Computed properties of RhPt8Pd2 (C2/m)

The starting structure is a calculated one from the Alexandria database (agm005900744).

r2SCAN: meta-GGA DFT (our DFT code), gave the structure
HSE06: hybrid DFT (our DFT code), at the r2SCAN geometry
PBEsol: plane-wave DFT (our DFT code), relaxed for itself
PET-OMAD-S: machine-learned potential, relaxed for itself

Computing times, on virtual CPUs of a shared AMD EPYC server
Method | k-points | One run
r2SCAN (our DFT code) | 9×6×9 | 2.4 min on 2 CPUs
r2SCAN (VASP) | 9×6×9 | not given
PBEsol (our DFT code) | 9×6×9 | 2.7 min on 1 CPU
r2SCAN+D3(BJ)-ATM (our DFT code) | 9×6×9 | 1.7 min on 2 CPUs
HSE06 (our DFT code) | 9×6×9 | 2.7 min on 16 CPUs
PET-OMAD-S | n/a | under 1 s on 1 CPU
One run is the wall time to compute the 11-atom cell from scratch, at fixed geometry with those k-points, plus any analysis of its bands, orbitals and charges, which differs between methods.

HSE06 tends to make a metal's bands too wide and its moments too large, so a GGA is often nearer to measurement. The density of states is a broadened average over interpolated bands, and can be 20% or more from the value at the Fermi level itself.

The crystal is monoclinic (C2/m). Its primitive cell in extended XYZ format, in Å:
11
Lattice="0 3.9114 0 -1.6354 0 5.9807 7.079 -1.9557 0.0014" pbc="T T T"
Rh 0 0 0
Pd 3.264 0 2.179
Pd 2.18 1.956 3.803
Pt 0.543 0 2.677
Pt 4.901 1.956 3.305
Pt 1.074 0 5.444
Pt 4.369 1.956 0.538
Pt 3.83 0 4.913
Pt 1.614 1.956 1.069
Pt 5.973 0 1.637
Pt -0.53 1.956 4.345

Property | r2SCAN | HSE06 | PBEsol | PET-OMAD-S
Formation energy (eV/atom) | −0.023 | n/a | −0.022 | −0.029
Volume per atom (Å³) | 15.06 | n/a | 14.78 | 14.74
Bulk modulus (GPa) | n/a | n/a | 274 | 261
Density of states within 0.4 eV of E_F (states/eV per atom) | 1.51 | 1.19 | 1.54 | n/a
Shear modulus (GPa) | n/a | n/a | 77 | 63
Debye temperature from elasticity (K) | n/a | n/a | 275 | 248
Highest phonon at Γ (cm⁻¹) | n/a | n/a | 203 | 203

It has no band gap in r2SCAN, and the states at the Fermi level are mainly Pt d. It has none in HSE06 either.

At 0 K, PBEsol finds no imaginary vibration at the zone centre.